Relaxed structures: SrAl4

In SrAl4, every Sr atom was replaced by Ba or La. Each began in the structure of SrAl4, and the atoms and the lattice relaxed within its symmetry.

SrAl4 (I4/mmm), relaxed in PBE (VASP):
{"group": "I4/mmm", "cell": {"a": 4.464, "c": 11.249}, "sites": [["Al", "4d", 0, 0.5, 0.25], ["Al", "4e", 0, 0, 0.3836], ["Sr", "2a", 0, 0, 0]]}

SrAl4 (I4/mmm), relaxed in PBE+D3(BJ) (GPAW):
{"group": "I4/mmm", "cell": {"a": 4.4, "c": 11.156}, "sites": [["Al", "4d", 0, 0.5, 0.25], ["Al", "4e", 0, 0, 0.3842], ["Sr", "2a", 0, 0, 0]]}

BaAl4 (I4/mmm), relaxed in PBE (VASP):
{"group": "I4/mmm", "cell": {"a": 4.573, "c": 11.306}, "sites": [["Al", "4d", 0, 0.5, 0.25], ["Al", "4e", 0, 0, 0.381], ["Ba", "2a", 0, 0, 0]]}

BaAl4 (I4/mmm), relaxed in PBE+D3(BJ) (GPAW):
{"group": "I4/mmm", "cell": {"a": 4.514, "c": 11.22}, "sites": [["Al", "4d", 0, 0.5, 0.25], ["Al", "4e", 0, 0, 0.3814], ["Ba", "2a", 0, 0, 0]]}

LaAl4 (I4/mmm), relaxed in PBE (VASP):
{"group": "I4/mmm", "cell": {"a": 4.347, "c": 11.282}, "sites": [["Al", "4d", 0, 0.5, 0.25], ["Al", "4e", 0, 0, 0.3861], ["La", "2a", 0, 0, 0]]}

LaAl4 (I4/mmm), relaxed in PBE+D3(BJ) (GPAW):
{"group": "I4/mmm", "cell": {"a": 4.286, "c": 11.202}, "sites": [["Al", "4d", 0, 0.5, 0.25], ["Al", "4e", 0, 0, 0.3866], ["La", "2a", 0, 0, 0]]}

LaAl4 (I4/mmm), held on the lattice of SrAl4, relaxed in PBE (VASP):
{"group": "I4/mmm", "cell": {"a": 4.464, "c": 11.249}, "sites": [["Al", "4d", 0, 0.5, 0.25], ["Al", "4e", 0, 0, 0.3844], ["La", "2a", 0, 0, 0]]}

LaAl4 (I4/mmm), held on the lattice of SrAl4, relaxed in PBE+D3(BJ) (GPAW):
{"group": "I4/mmm", "cell": {"a": 4.399, "c": 11.157}, "sites": [["Al", "4d", 0, 0.5, 0.25], ["Al", "4e", 0, 0, 0.3849], ["La", "2a", 0, 0, 0]]}

LaAl4 (I4/mmm), held on the lattice of SrAl4, relaxed in r2SCAN (VASP):
{"group": "I4/mmm", "cell": {"a": 4.451, "c": 11.201}, "sites": [["Al", "4d", 0, 0.5, 0.25], ["Al", "4e", 0, 0, 0.3839], ["La", "2a", 0, 0, 0]]}
